BaPb2Sn3O9 (P4/mmm)

This crystal was derived from BaSr2Sn3O9 (P4/mmm; itself made from SrSnO3 by substitution) by replacing Sr by Pb.

How was it computed?
We optimised the atoms and lattice with plane-wave PBE in GPAW, keeping the symmetry. We then ran the hybrid HSEsol (VASP) on the result. For comparison we relaxed it with the machine-learned potential MACE-MPA-0.

Computing times, on virtual CPUs of a shared server
Method | k-points | One run
PBE (GPAW) | 6×6×2 | 3.6 min on 6 CPUs
HSEsol (VASP) | 4×4×1 | not given
MACE-MPA-0 | n/a | under 1 s on 1 CPU
One run is the wall time to compute the 15-atom cell from scratch, at fixed geometry with those k-points, plus any analysis of its bands, orbitals and charges, which differs between methods.

A machine-learned potential finds that this structure, once disturbed, distorts and gains at least 15 meV per atom. Spin-orbit coupling is left out of the properties listed below, though the crystal holds Pb.

Where are the atoms?
The crystal is tetragonal (P4/mmm). Its primitive cell in extended XYZ format, in Å:
15
Lattice="4.1361 0 0 0 4.1361 0 0 0 12.3972" pbc="T T T"
O 2.068 0 0
O 0 0 2.052
O 0 2.068 0
O 2.068 0 4.102
O 0 0 6.199
O 0 2.068 4.102
O 2.068 0 8.295
O 0 0 10.345
O 0 2.068 8.295
Pb 2.068 2.068 2.046
Pb 2.068 2.068 10.351
Sn 0 0 0
Sn 0 0 4.102
Sn 0 0 8.295
Ba 2.068 2.068 6.199

What does the calculation predict?
Property | PBE | HSEsol | MACE-MPA-0
Band gap (eV) | 0.95 | 2.35 | n/a
Formation energy (eV/atom) | −1.609 | n/a | −1.779
Volume per atom (Å³) | 14.14 | n/a | 14.21
Harmonic-mean electron mass (m_e) | 0.212 | n/a | n/a

In PBE the gap is indirect; the valence edge is mainly O p; the conduction edge is mainly Sn s. In VASP, PBE gives a band gap of 0.79 eV. Local-orbital optB88-vdW in the program SIESTA disagrees on the band gap, giving 0.28 eV. mBJ in the program VASP has no result, as it failed a test of convergence.

What is known of its stability?
At 0 K, MACE-MPA-0 finds it unstable, with imaginary vibration at the zone centre (down to 104i cm⁻¹).